Relaxed structures: UAu2

In UAu2, one Au atom in 24 was replaced by Ga or Pt. All runs used one cell of 36 atoms, in which the atoms and the lattice relaxed.

Ga substituting for Au in UAu2 (P6/mmm), 1 in 24, spin-polarized, not the ground state, relaxed in PBEsol (VASP):
{"group": "P-6m2", "cell": {"a": 9.554, "c": 8.791}, "sites": [["Au", "1e", "2/3", "1/3", 0], ["Au", "2g", 0, 0, 0.3271], ["Au", "2i", "2/3", "1/3", 0.3348], ["Au", "3j", 0.0018, 0.5009, 0], ["Au", "3j", 0.1613, 0.3225, 0], ["Au", "6n", 0.0008, 0.5004, 0.3337], ["Au", "6n", 0.167, 0.334, 0.3331], ["Ga", "1a", 0, 0, 0], ["U", "1d", "1/3", "2/3", 0.5], ["U", "2h", "1/3", "2/3", 0.1618], ["U", "3k", 0.331, 0.1655, 0.5], ["U", "6n", 0.3369, 0.1684, 0.1698]]}

Pt substituting for Au in UAu2 (P6/mmm), 1 in 24, spin-polarized, not the ground state, relaxed in PBEsol (VASP):
{"group": "P-6m2", "cell": {"a": 9.548, "c": 8.784}, "sites": [["Au", "1b", 0, 0, 0.5], ["Au", "2g", 0, 0, 0.169], ["Au", "2h", "1/3", "2/3", 0.1663], ["Au", "3k", 0.3326, 0.1663, 0.5], ["Au", "3k", 0.5005, 0.001, 0.5], ["Au", "6n", 0.3328, 0.1664, 0.1674], ["Au", "6n", 0.5002, 0.0003, 0.1659], ["Pt", "1d", "1/3", "2/3", 0.5], ["U", "1e", "2/3", "1/3", 0], ["U", "2i", "2/3", "1/3", 0.3334], ["U", "3j", 0.1652, 0.3303, 0], ["U", "6n", 0.17, 0.34, 0.3358]]}
